Relaxed structures: InGaTeSe

In InGaTeSe, every Ga atom was replaced by Y, Sb or Tl. Each began in the structure of InGaTeSe, and the atoms and the lattice relaxed within its symmetry.

InYTeSe (Ima2), unstable to distortion according to a learned potential, relaxed in PBEsol:
{"group": "Ima2", "cell": {"a": 7.579, "b": 7.635, "c": 7.457}, "sites": [["In", "4a", 0, 0, 0.2443], ["Se", "4b", 0.25, 0.224, 0.9319], ["Te", "4b", 0.25, 0.6893, 0.0227], ["Y", "4a", 0, 0, 0.8011]]}

InSbTeSe (Ima2), unstable to distortion according to a learned potential, relaxed in PBEsol:
{"group": "Ima2", "cell": {"a": 7.245, "b": 7.688, "c": 8.113}, "sites": [["In", "4a", 0, 0, 0.2074], ["Sb", "4a", 0, 0, 0.8234], ["Se", "4b", 0.25, 0.2138, 0.3738], ["Te", "4b", 0.25, 0.7051, 0.0953]]}

InTlTeSe (Ima2), relaxed in r2SCAN:
{"group": "Ima2", "cell": {"a": 7.07, "b": 8.472, "c": 8.446}, "sites": [["In", "4a", 0, 0, 0.2593], ["Se", "4b", 0.25, 0.165, 0.42], ["Te", "4b", 0.25, 0.6802, 0.5716], ["Tl", "4a", 0, 0, 0.7491]]}

InTlTeSe (Ima2), relaxed in PBEsol:
{"group": "Ima2", "cell": {"a": 6.954, "b": 8.239, "c": 8.225}, "sites": [["In", "4a", 0, 0, 0.2596], ["Se", "4b", 0.25, 0.1723, 0.4257], ["Te", "4b", 0.25, 0.6862, 0.5646], ["Tl", "4a", 0, 0, 0.7501]]}

InSbTeSe (Ima2), held on the lattice of InGaTeSe, relaxed in r2SCAN:
{"group": "Ima2", "cell": {"a": 6.521, "b": 8.401, "c": 8.361}, "sites": [["In", "4a", 0, 0, 0.2996], ["Sb", "4a", 0, 0, 0.6767], ["Se", "4b", 0.25, 0.1713, 0.1197], ["Te", "4b", 0.25, 0.7251, 0.404]]}

InSbTeSe (Ima2), held on the lattice of InGaTeSe, relaxed in PBEsol:
{"group": "Ima2", "cell": {"a": 6.449, "b": 8.143, "c": 8.113}, "sites": [["In", "4a", 0, 0, 0.2944], ["Sb", "4a", 0, 0, 0.6775], ["Se", "4b", 0.25, 0.1933, 0.1098], ["Te", "4b", 0.25, 0.7164, 0.4183]]}
